Crystal record: LuZrPtAu3 (Cm)

LuZrPtAu3 was modelled from LuZrAu4 (C2/m; itself made from ZrAg2 by substitution) by replacing 25% of the Au by Pt in an ordered pattern.

The geometry is from PBE (420 eV cutoff) under symmetry constraints. Values from the machine-learned potential SevenNet-l3i5 follow a separate relaxation.

Computing times, on virtual CPUs of a shared Intel Xeon (Granite Rapids) server
Method | k-points | One run
PBE | 11×11×6 | 4.2 min on 2 CPUs
r2SCAN | 11×11×6 | 2.7 min on 2 CPUs
SevenNet-l3i5 | n/a | under 1 s on 1 CPU
One run is the wall time to compute the 6-atom cell from scratch, at fixed geometry with those k-points, plus any analysis of its bands, orbitals and charges, which differs between methods.

The density of states is a broadened average over interpolated bands, and can be 20% or more from the value at the Fermi level itself.

Property | Method and value
Formation energy (eV/atom) | PBE gives −0.858, SevenNet-l3i5 gives −0.857
Volume per atom (Å³) | PBE gives 19.29, SevenNet-l3i5 gives 19.47
Bulk modulus (GPa) | SevenNet-l3i5 gives 129
Density of states within 0.4 eV of E_F (states/eV per atom) | PBE gives 0.35

It has no band gap in PBE.

At 0 K, SevenNet-l3i5 finds no imaginary vibration in a supercell of 48 atoms.

The crystal is monoclinic (Cm). Its primitive cell in fractional coordinates:
a, b, c = 5.104, 5.104, 7.275 Å; α, β, γ = 110.42°, 110.42°, 41.16°
Zr 0.003 0.003 0.4915
Lu 0.0036 0.0036 0.0078
Pt 0.6574 0.6574 0.3429
Au 0.3313 0.3313 0.1743
Au 0.6663 0.6663 0.8241
Au 0.3385 0.3385 0.6594